H8N2ClF (F-43m)

H8N2ClF was modelled from H4NF (P-43m) by replacing 50% of the F by Cl in an ordered pattern.

Method
Structure relaxed by HSE06 in the program VASP. Also run on that structure: RPA@r2SCAN (VASP). Relaxed separately: r2SCAN (VASP).

Computing times, on virtual CPUs of a shared AMD EPYC server
Method | k-points | One run
HSE06 (VASP) | 4×4×4 | not given
r2SCAN (VASP) | 8×8×8 | not given
MS2 (GPAW) | 8×8×8 | 2.9 min on 2 CPUs
DD-r2SCANH (VASP) | 4×4×4 | not given
RPA@r2SCAN (VASP) | n/a | not given
HSE06+BSE (VASP) | 7×7×7 | not given
One run is the wall time to compute the 12-atom cell from scratch, at fixed geometry with those k-points, plus any analysis of its bands, orbitals and charges, which differs between methods. One run of DD-r2SCANH (VASP) leaves out the run for its permittivity. Semilocal runs correct the energies, forces and stresses of HSE06 (VASP) for a coarse k-mesh, and a single run's time leaves them out. The time of a method with +BSE in its name includes its semilocal bands and screening, but not the run whose gap it borrows. The RPA's time for a cell covers about twenty starts of its program, on the primitive cell and several k-meshes, which count as one run.

A machine-learned potential finds that this structure, once disturbed, distorts and gains at least 49 meV per atom. The RPA's numerical error is about 5 meV per atom in a crystal with a clear gap and 15 in one without, or at times three times that, so it doesn't resolve smaller differences. The HSE06 k-mesh is coarse, which can put its gap about 0.05 eV off.

Properties
Property | Method and value
Band gap (eV) | HSE06 gives 7.09, r2SCAN gives 6.15
Formation energy (eV/atom) | HSE06 gives −0.749, r2SCAN gives −0.761, RPA@r2SCAN gives −0.672
Volume per atom (Å³) | HSE06 gives 8.00, r2SCAN gives 7.71
Harmonic-mean electron mass (m_e) | r2SCAN gives 0.444

In HSE06 the gap is direct in this ordered cell; the valence edge is mainly F p and Cl p. The hybrid DD-r2SCANH in the program VASP disagrees on the band gap, giving 9.36 eV. Excitons were added by the Bethe-Salpeter equation (HSE06+BSE, in VASP), on PBEsol bands moved rigidly to the gap of HSE06. A supercell's folded zone can make an indirect gap and its exciton count as direct. In tests, such excitons' binding energies lay up to 35% above those of published calculations. The ions are held still. In a polar crystal their screening weakens the real binding, at times severalfold if it is well under 1 eV. The equation's k-mesh and limited bands can put its refractive index 5% off, or 10% near the absorption edge. HSE06's gap is often 1 to 3 eV too narrow in a wide-gap crystal, and about 1 eV in a thin film, which puts the excitons too low by as much, and an index up to 15% too high. In HSE06+BSE, the lowest direct exciton's binding energy is 1.05 eV, the lowest bright exciton's energy is 6.04 eV and the mean refractive index at 589 nm is 1.68. The binding energy counts from the smallest direct gap, and that exciton is bright.

Stability
At 0 K, HSE06 finds it unstable against strain.

Structure
data_H8N2ClF
_symmetry_space_group_name_H-M 'F-43m'
_symmetry_Int_Tables_number 216
_cell_length_a 7.268
_cell_length_b 7.268
_cell_length_c 7.268
_cell_angle_alpha 90
_cell_angle_beta 90
_cell_angle_gamma 90
loop_
_atom_site_label
_atom_site_fract_x
_atom_site_fract_y
_atom_site_fract_z
H1 0.0818 0.0818 0.9182
H2 0.0821 0.0821 0.4179
N1 0 0 0
N2 0 0 0.5
Cl1 0.25 0.25 0.75
F1 0.25 0.25 0.25